Relaxed structures: KCd2Zn2As3

Films of KCd2Zn2As3 with (11-20) faces were cut to different thicknesses. Each has the bulk's composition, and bare surfaces. Indices refer to the conventional cell of the ordered crystal (R-3m). The in-plane lattice was held at the bulk's, and all atoms relaxed.

KCd2Zn2As3 (R-3m), relaxed in PBEsol:
{"group": "R-3m", "cell": {"a": 4.211, "c": 37.172}, "sites": [["As", "3b", 0, 0, 0.5], ["As", "6c", 0, 0, 0.2709], ["Cd", "6c", 0, 0, 0.2], ["K", "3a", 0, 0, 0], ["Zn", "6c", 0, 0, 0.4065]]}

The (11-20) surface of KCd2Zn2As3 (R-3m), 4.2 Å film, relaxed in HSE06:
16
Lattice="12.852 0.0153 0 -1.4205 7.2401 0 0 0 15.1054" pbc="T T F"
K -0.71 3.62 6.035
As 2.074 1.459 6.162
As 9.357 5.796 6.162
As 6.426 0.008 6.627
Cd 4.649 2.01 6.706
Cd 6.783 5.245 6.706
Zn 10.026 0.454 7.334
Zn 1.406 6.801 7.334
Zn 2.116 3.181 7.771
Zn 9.316 4.075 7.771
Cd 7.493 1.625 8.399
Cd 3.939 5.63 8.399
As 5.716 3.628 8.478
As 10.067 2.176 8.943
As 1.364 5.079 8.943
K 0 0 9.07

The (11-20) surface of KCd2Zn2As3 (R-3m), 4.2 Å film, relaxed in PBEsol:
16
Lattice="12.627 0 0 -1.4042 7.1568 0 0 0 15.1054" pbc="T T F"
As 2.02 1.395 6.173
K -0.702 3.578 6.154
As 9.203 5.762 6.173
As 6.314 0 6.52
Cd 4.547 1.989 6.8
Cd 6.676 5.168 6.8
Zn 9.798 0.46 7.345
Zn 1.425 6.696 7.345
Zn 2.127 3.118 7.761
Zn 9.096 4.039 7.761
Cd 7.378 1.59 8.306
Cd 3.845 5.567 8.306
As 5.611 3.578 8.586
As 9.905 2.183 8.933
As 1.318 4.973 8.933
K 0 0 8.952

The (11-20) surface of KCd2Zn2As3 (R-3m), 4.2 Å film, relaxed in r2SCAN:
16
Lattice="12.8313 0.0274 0 -1.4113 7.1932 0 0 0 15.1054" pbc="T T F"
K -0.706 3.597 6.046
As 2.067 1.425 6.178
As 9.353 5.796 6.178
As 6.416 0.014 6.534
Cd 4.624 2.005 6.798
Cd 6.796 5.216 6.798
Zn 10.02 0.479 7.349
Zn 1.4 6.741 7.349
Zn 2.106 3.145 7.757
Zn 9.314 4.076 7.757
Cd 7.501 1.619 8.307
Cd 3.919 5.601 8.307
As 5.71 3.61 8.571
As 10.059 2.199 8.928
As 1.361 5.021 8.928
K 0 0 9.059

The (11-20) surface of KCd2Zn2As3 (R-3m), 6.3 Å film, relaxed in HSE06:
24
Lattice="12.852 0.0153 0 -1.4205 7.2401 0 0 0 17.2107" pbc="T T F"
K -0.71 3.62 6.152
As 2.183 1.716 6.303
As 9.248 5.539 6.303
As 6.426 0.008 6.361
Cd 4.743 2.016 6.627
Cd 6.688 5.239 6.627
Zn 9.856 0.397 7.05
Zn 1.575 6.858 7.05
K 0 0 8.605
Cd 7.37 1.328 8.605
As 10.083 2.219 8.605
Zn 2.269 2.632 8.605
As 5.716 3.628 8.605
Zn 9.163 4.623 8.605
As 1.348 5.036 8.605
Cd 4.062 5.928 8.605
Zn 9.856 0.397 10.161
Zn 1.575 6.858 10.161
Cd 4.743 2.016 10.584
Cd 6.688 5.239 10.584
As 6.426 0.008 10.85
As 2.183 1.716 10.907
As 9.248 5.539 10.907
K -0.71 3.62 11.058

The (11-20) surface of KCd2Zn2As3 (R-3m), 6.3 Å film, relaxed in PBEsol:
24
Lattice="12.627 0 0 -1.4042 7.1568 0 0 0 17.2107" pbc="T T F"
K -0.702 3.578 6.191
As 2.122 1.66 6.322
As 9.101 5.497 6.322
As 6.314 0 6.352
Cd 4.651 2.016 6.632
Cd 6.572 5.141 6.632
Zn 9.6 0.384 7.096
Zn 1.623 6.773 7.096
K 0 0 8.605
Cd 7.235 1.295 8.605
As 9.903 2.226 8.605
Zn 2.254 2.57 8.605
As 5.611 3.578 8.605
Zn 8.969 4.587 8.605
As 1.32 4.93 8.605
Cd 3.988 5.862 8.605
Zn 9.6 0.384 10.115
Zn 1.623 6.773 10.115
Cd 4.651 2.016 10.578
Cd 6.572 5.141 10.578
As 6.314 0 10.859
As 2.122 1.66 10.889
As 9.101 5.497 10.889
K -0.702 3.578 11.019

The (11-20) surface of KCd2Zn2As3 (R-3m), 6.3 Å film, relaxed in r2SCAN:
24
Lattice="12.8313 0.0274 0 -1.4113 7.1932 0 0 0 17.2107" pbc="T T F"
K -0.706 3.597 6.139
As 2.166 1.696 6.322
As 9.254 5.524 6.322
As 6.416 0.014 6.359
Cd 4.725 2.008 6.644
Cd 6.695 5.212 6.644
Zn 9.846 0.403 7.085
Zn 1.574 6.818 7.085
K 0 0 8.605
Cd 7.373 1.318 8.605
As 10.084 2.232 8.605
Zn 2.234 2.604 8.605
As 5.71 3.61 8.605
Zn 9.186 4.617 8.605
As 1.336 4.988 8.605
Cd 4.047 5.903 8.605
Zn 9.846 0.403 10.126
Zn 1.574 6.818 10.126
Cd 4.725 2.008 10.567
Cd 6.695 5.212 10.567
As 6.416 0.014 10.851
As 2.166 1.696 10.889
As 9.254 5.524 10.889
K -0.706 3.597 11.072

The (11-20) surface of KCd2Zn2As3 (R-3m), 8.4 Å film, relaxed in HSE06:
32
Lattice="12.852 0.0153 0 -1.4205 7.2401 0 0 0 19.3161" pbc="T T F"
K -0.71 3.62 6.177
As 2.203 1.724 6.252
As 9.229 5.531 6.252
As 6.426 0.008 6.491
Cd 4.761 2.094 6.567
Cd 6.67 5.161 6.567
Zn 9.814 0.313 7.147
Zn 1.618 6.942 7.147
K 0 0 8.446
Cd 7.422 1.453 8.536
Zn 2.23 2.775 8.48
As 5.716 3.628 8.547
Zn 9.201 4.481 8.48
Cd 4.009 5.802 8.536
As 10.074 2.124 8.677
As 1.358 5.131 8.677
As 2.068 1.511 10.639
As 9.363 5.744 10.639
As 6.426 0.008 10.769
Zn 9.912 0.86 10.836
Cd 4.719 2.182 10.78
Cd 6.712 5.073 10.78
Zn 1.52 6.395 10.836
K -0.71 3.62 10.87
Zn 2.328 3.322 12.169
Zn 9.103 3.933 12.169
Cd 7.38 1.541 12.749
Cd 4.051 5.714 12.749
As 5.716 3.628 12.825
K 0 0 13.139
As 9.939 1.911 13.064
As 1.492 5.344 13.064

The (11-20) surface of KCd2Zn2As3 (R-3m), 8.4 Å film, relaxed in PBEsol:
32
Lattice="12.627 0 0 -1.4042 7.1568 0 0 0 19.3161" pbc="T T F"
K -0.702 3.578 6.241
As 2.18 1.713 6.294
As 9.043 5.444 6.294
As 6.314 0 6.5
Cd 4.708 2.127 6.606
Cd 6.515 5.03 6.606
Zn 9.548 0.271 7.197
Zn 1.674 6.886 7.197
K 0 0 8.405
Cd 7.323 1.446 8.531
Zn 2.21 2.736 8.517
Zn 9.013 4.421 8.517
Cd 3.9 5.711 8.531
As 5.611 3.578 8.647
As 9.941 2.104 8.674
As 1.282 5.052 8.674
As 1.984 1.474 10.642
As 9.239 5.683 10.642
As 6.314 0 10.669
Zn 9.715 0.843 10.8
Cd 4.602 2.133 10.785
Cd 6.621 5.024 10.785
Zn 1.508 6.314 10.8
K -0.702 3.578 10.912
Zn 2.377 3.308 12.119
Zn 8.846 3.849 12.119
Cd 7.217 1.452 12.71
Cd 4.006 5.705 12.71
As 5.611 3.578 12.816
As 9.745 1.865 13.022
As 1.478 5.291 13.022
K 0 0 13.075

The (11-20) surface of KCd2Zn2As3 (R-3m), 8.4 Å film, relaxed in r2SCAN:
32
Lattice="12.8313 0.0274 0 -1.4113 7.1932 0 0 0 19.3161" pbc="T T F"
K -0.706 3.597 6.172
As 2.193 1.717 6.286
As 9.227 5.504 6.286
As 6.416 0.014 6.453
Cd 4.748 2.092 6.625
Cd 6.672 5.129 6.625
Zn 9.803 0.317 7.174
Zn 1.617 6.904 7.174
K 0 0 8.441
Cd 7.428 1.445 8.502
Zn 2.188 2.747 8.501
Zn 9.232 4.473 8.501
Cd 3.992 5.775 8.502
As 5.71 3.61 8.599
As 10.078 2.129 8.674
As 1.342 5.092 8.674
As 2.048 1.495 10.642
As 9.372 5.725 10.642
As 6.416 0.014 10.717
Zn 9.937 0.877 10.815
Cd 4.697 2.179 10.814
Cd 6.723 5.042 10.814
Zn 1.482 6.344 10.815
K -0.706 3.597 10.875
Zn 2.323 3.307 12.142
Zn 9.097 3.913 12.142
Cd 7.378 1.533 12.691
Cd 4.042 5.688 12.691
As 5.71 3.61 12.863
As 9.932 1.908 13.03
As 1.488 5.313 13.03
K 0 0 13.144

The (11-20) surface of KCd2Zn2As3 (R-3m), 10.5 Å film, relaxed in HSE06:
40
Lattice="12.852 0.0153 0 -1.4205 7.2401 0 0 0 21.4215" pbc="T T F"
K -0.71 3.62 6.149
As 2.21 1.774 6.277
As 9.221 5.481 6.277
As 6.426 0.008 6.364
Cd 4.775 2.067 6.59
Cd 6.656 5.188 6.59
Zn 9.829 0.3 7.099
Zn 1.602 6.956 7.099
K 0 0 8.475
Cd 7.405 1.393 8.495
Zn 2.262 2.8 8.519
Zn 9.169 4.456 8.519
Cd 4.027 5.862 8.495
As 10.065 2.105 8.624
As 5.716 3.628 8.59
As 1.366 5.15 8.624
As 6.426 0.008 10.711
Zn 9.971 0.755 10.711
As 2.099 1.618 10.711
Cd 4.713 2.125 10.711
K -0.71 3.62 10.711
Cd 6.718 5.131 10.711
As 9.333 5.638 10.711
Zn 1.461 6.5 10.711
As 10.065 2.105 12.798
As 5.716 3.628 12.832
As 1.366 5.15 12.798
K 0 0 12.946
Cd 7.405 1.393 12.926
Zn 2.262 2.8 12.902
Zn 9.169 4.456 12.902
Cd 4.027 5.862 12.926
Zn 9.829 0.3 14.322
Zn 1.602 6.956 14.322
Cd 4.775 2.067 14.832
Cd 6.656 5.188 14.832
As 6.426 0.008 15.058
As 2.21 1.774 15.145
As 9.221 5.481 15.145
K -0.71 3.62 15.273

The (11-20) surface of KCd2Zn2As3 (R-3m), 10.5 Å film, relaxed in PBEsol:
40
Lattice="12.627 0 0 -1.4042 7.1568 0 0 0 21.4215" pbc="T T F"
K -0.702 3.578 6.22
As 2.282 1.797 6.34
As 8.941 5.359 6.34
As 6.314 0 6.423
Cd 4.823 2.236 6.526
Cd 6.4 4.921 6.526
Zn 9.355 0.194 7.156
Zn 1.868 6.963 7.156
K 0 0 8.317
Cd 7.258 1.398 8.576
As 9.894 2.039 8.609
Zn 2.266 2.789 8.572
Zn 8.957 4.367 8.572
As 1.329 5.117 8.609
Cd 3.965 5.759 8.576
As 5.611 3.578 8.781
As 6.314 0 10.711
Zn 9.874 0.752 10.711
As 1.907 1.567 10.711
Cd 4.481 2.023 10.711
K -0.702 3.578 10.711
Cd 6.742 5.133 10.711
As 9.316 5.59 10.711
Zn 1.348 6.404 10.711
As 5.611 3.578 12.64
Cd 7.258 1.398 12.846
As 9.894 2.039 12.812
Zn 2.266 2.789 12.849
Zn 8.957 4.367 12.849
As 1.329 5.117 12.812
Cd 3.965 5.759 12.846
K 0 0 13.105
Zn 9.355 0.194 14.266
Zn 1.868 6.963 14.266
Cd 4.823 2.236 14.896
Cd 6.4 4.921 14.896
As 6.314 0 14.998
As 2.282 1.797 15.081
As 8.941 5.359 15.081
K -0.702 3.578 15.201

The (11-20) surface of KCd2Zn2As3 (R-3m), 10.5 Å film, relaxed in r2SCAN:
40
Lattice="12.8313 0.0274 0 -1.4113 7.1932 0 0 0 21.4215" pbc="T T F"
K -0.706 3.597 6.151
As 2.206 1.761 6.311
As 9.214 5.46 6.311
As 6.416 0.014 6.367
Cd 4.769 2.071 6.622
Cd 6.651 5.15 6.622
Zn 9.792 0.297 7.143
Zn 1.628 6.924 7.143
K 0 0 8.458
Cd 7.405 1.389 8.505
Zn 2.223 2.774 8.537
Zn 9.197 4.447 8.537
Cd 4.015 5.832 8.505
As 10.064 2.107 8.634
As 5.71 3.61 8.62
As 1.356 5.114 8.634
As 6.416 0.014 10.711
Zn 10.005 0.774 10.711
As 2.069 1.598 10.711
Cd 4.681 2.109 10.711
K -0.706 3.597 10.711
Cd 6.739 5.112 10.711
As 9.351 5.622 10.711
Zn 1.415 6.446 10.711
As 10.064 2.107 12.787
As 5.71 3.61 12.801
As 1.356 5.114 12.787
Cd 7.405 1.389 12.916
Zn 2.223 2.774 12.884
Zn 9.197 4.447 12.884
Cd 4.015 5.832 12.916
K 0 0 12.964
Zn 9.792 0.297 14.279
Zn 1.628 6.924 14.279
Cd 4.769 2.071 14.799
Cd 6.651 5.15 14.799
As 6.416 0.014 15.055
As 2.206 1.761 15.11
As 9.214 5.46 15.11
K -0.706 3.597 15.27
